Sn2Cd2S3Se (Pmm2)

Sn2Cd2S3Se was derived from Pb2Cd2S3Se (Pmm2; itself made from CdS by substitution) by replacing Pb by Sn.

How was it computed?
We optimised the atoms and lattice with plane-wave HSE06 in VASP, keeping the symmetry. For comparison we relaxed it with r2SCAN (VASP) and the machine-learned potential MACE-MPA-0.

Computing times, on virtual CPUs of a shared AMD EPYC server
Method | k-points | One run
HSE06 (VASP) | 3×2×2 | not given
r2SCAN (VASP) | 6×3×4 | not given
TASK (GPAW) | 6×3×4 | 3.2 min on 4 CPUs
CAM-B3LYP (VASP) | 3×2×2 | not given
MACE-MPA-0 | n/a | under 1 s on 1 CPU
One run is the wall time to compute the 8-atom cell from scratch, at fixed geometry with those k-points, plus any analysis of its bands, orbitals and charges, which differs between methods. Semilocal runs correct the energies, forces and stresses of HSE06 (VASP) for a coarse k-mesh, and a single run's time leaves them out.

A machine-learned potential finds that this structure, once disturbed, distorts and gains at least 89 meV per atom. The formation energy's elemental references include the S8 molecule. Optical values are for the mean permittivity over polarisations, from direct transitions, broadened by 0.1 eV or more, and lack excitons, local fields and phonons. They have a k-mesh of their own (10×6×8), which can leave them a few per cent off. For HSE06 they come from its own bands, often on a coarser mesh. The onset of absorption is not the band gap. In tests on known crystals, it was typically 23% too low in PBEsol and 8% too low in r2SCAN, but 9% too high with the hybrid HSE06. The HSE06 k-mesh is coarse, which can put its gap about 0.1 eV off.

Where are the atoms?
The crystal is orthorhombic (Pmm2). Its primitive cell in extended XYZ format, in Å:
8
Lattice="4.3029 0 0 0 8.9057 0 0 0 6.3754" pbc="T T T"
S 0 6.755 1.758
S 0 2.151 1.758
S 2.151 0 4.584
Se 2.151 4.453 4.585
Cd 2.151 6.763 3.16
Cd 2.151 2.143 3.16
Sn 0 0 6.363
Sn 0 4.453 0.134

What is known of its stability?
At 0 K, PBEsol in the program VASP finds a vibration that is very soft or unstable.

What does the calculation predict?
Band gap (eV): HSE06 gives 1.04, r2SCAN gives 0.63
Formation energy (eV/atom): HSE06 gives −0.370, r2SCAN gives −0.406, MACE-MPA-0 gives −0.393
Volume per atom (Å³): HSE06 gives 30.54, r2SCAN gives 30.39, MACE-MPA-0 gives 30.67
Onset of strong absorption (10 per μm), in eV: HSE06 gives 2.29, r2SCAN gives 1.83

In HSE06 the gap is indirect. CAM-B3LYP typically makes a semiconductor's gap 2.5 eV too wide. The hybrid CAM-B3LYP in the program VASP disagrees on the band gap, giving 3.60 eV. TASK in the program GPAW disagrees on the band gap, giving 1.42 eV.